Relaxed structures: In2TeS5

In In2TeS5, a fraction x of the In atoms was replaced by Ga. Every composition used one cell of 8 atoms with 2 of these sites, and the atoms and the lattice relaxed.

In2TeS5 (P1), relaxed in PBEsol (VASP):
8
Lattice="6.6133 -0.0302 -0.2598 -3.2611 5.8981 0.0897 -0.8156 -3.4909 5.7331" pbc="T T T"
In 0.116 -0.06 0.113
Te -2.028 2.314 1.825
S -1.072 4.474 1.805
S -0.129 0.946 2.425
S -1.922 2.678 4.558
S 4.445 -1.594 4.81
In -0.788 0.547 5.178
S 1.586 0.157 5.429

Ga2TeS5 (P1), relaxed in PBEsol (VASP) (doubtful: two programs disagree under PBEsol):
8
Lattice="6.2209 -0.1478 0.5676 -3.1768 5.5599 -0.2381 0.0151 -3.1659 5.9164" pbc="T T T"
S -0.646 4.229 1.964
S 0.115 0.45 2.2
Te -1.664 2.073 2.167
S -1.153 2.518 4.691
S 2.061 0.497 5.296
Ga -0.113 0.674 5.663
S 4.845 -1.368 5.924
Ga 6.123 -3.22 6.413
